Relaxed structures: KNbO3

Superlattices of KNbO3 and RbNbO3 were built with (100) interfaces. Each has n planes of K and then n of Rb, and n was varied. Each stands free: its atoms and lattice relaxed, so the two kinds of layer share one in-plane lattice. The two pure crystals are given unstrained, in the same structure.

RbKNb2O6 (Amm2), 1 + 1 superlattice, relaxed in HSE06 (VASP):
{"group": "Amm2", "cell": {"a": 7.901, "b": 5.793, "c": 5.833}, "sites": [["K", "2b", 0.5, 0, 0.0081], ["Nb", "4c", 0.2521, 0, 0.5258], ["O", "2a", 0, 0, 0.484], ["O", "2b", 0.5, 0, 0.4777], ["O", "8f", 0.2546, 0.2408, 0.7319], ["Rb", "2a", 0, 0, 0.0049]]}

RbKNb2O6 (Amm2), 1 + 1 superlattice, relaxed in PBEsol (VASP):
{"group": "Amm2", "cell": {"a": 7.949, "b": 5.733, "c": 5.754}, "sites": [["K", "2b", 0.5, 0, 0.0051], ["Nb", "4c", 0.252, 0, 0.5193], ["O", "2a", 0, 0, 0.4863], ["O", "2b", 0.5, 0, 0.4815], ["O", "8f", 0.2543, 0.2458, 0.7351], ["Rb", "2a", 0, 0, 0.0023]]}

RbKNb2O6 (Amm2), 1 + 1 superlattice, relaxed in r2SCAN (VASP):
{"group": "Amm2", "cell": {"a": 7.956, "b": 5.78, "c": 5.812}, "sites": [["K", "2b", 0.5, 0, 0.0064], ["Nb", "4c", 0.2522, 0, 0.5229], ["O", "2a", 0, 0, 0.4854], ["O", "2b", 0.5, 0, 0.4794], ["O", "8f", 0.2548, 0.2435, 0.7334], ["Rb", "2a", 0, 0, 0.0035]]}

RbKNb2O6 (Amm2), 2 + 2 superlattice, relaxed in HSE06 (VASP):
{"group": "Amm2", "cell": {"a": 15.804, "b": 5.792, "c": 5.832}, "sites": [["K", "4c", 0.1236, 0, 0.0082], ["Nb", "2a", 0, 0, 0.5258], ["Nb", "2b", 0.5, 0, 0.526], ["Nb", "4c", 0.2479, 0, 0.5258], ["O", "4c", 0.124, 0, 0.4774], ["O", "4c", 0.374, 0, 0.4841], ["O", "4d", 0, 0.241, 0.7319], ["O", "4e", 0.5, 0.2406, 0.732], ["O", "8f", 0.2466, 0.2408, 0.7319], ["Rb", "4c", 0.3736, 0, 0.0048]]}

RbKNb2O6 (Amm2), 2 + 2 superlattice, relaxed in PBEsol (VASP):
{"group": "Amm2", "cell": {"a": 15.879, "b": 5.739, "c": 5.762}, "sites": [["K", "4c", 0.3763, 0, 0.0059], ["Nb", "2a", 0, 0, 0.5201], ["Nb", "2b", 0.5, 0, 0.5206], ["Nb", "4c", 0.252, 0, 0.5203], ["O", "4c", 0.1259, 0, 0.4854], ["O", "4c", 0.3759, 0, 0.4798], ["O", "4d", 0, 0.2454, 0.7349], ["O", "4e", 0.5, 0.2456, 0.735], ["O", "8f", 0.2532, 0.2455, 0.7349], ["Rb", "4c", 0.1263, 0, 0.0025]]}

RbKNb2O6 (Amm2), 2 + 2 superlattice, relaxed in r2SCAN (VASP):
{"group": "Amm2", "cell": {"a": 15.9, "b": 5.784, "c": 5.817}, "sites": [["K", "4c", 0.3764, 0, 0.007], ["Nb", "2a", 0, 0, 0.5234], ["Nb", "2b", 0.5, 0, 0.5235], ["Nb", "4c", 0.2522, 0, 0.5235], ["O", "4c", 0.126, 0, 0.485], ["O", "4c", 0.3761, 0, 0.4784], ["O", "4d", 0, 0.2432, 0.7333], ["O", "4e", 0.5, 0.2436, 0.7333], ["O", "8f", 0.2536, 0.2434, 0.7333], ["Rb", "4c", 0.1265, 0, 0.0036]]}

RbNbO3 (Amm2), unstable to distortion according to a learned potential, relaxed in HSE06 (VASP):
{"group": "Amm2", "cell": {"a": 3.949, "b": 5.895, "c": 5.949}, "sites": [["Nb", "2b", 0.5, 0, 0.5306], ["O", "2a", 0, 0, 0.4797], ["O", "4e", 0.5, 0.236, 0.7297], ["Rb", "2a", 0, 0, 0.0074]]}
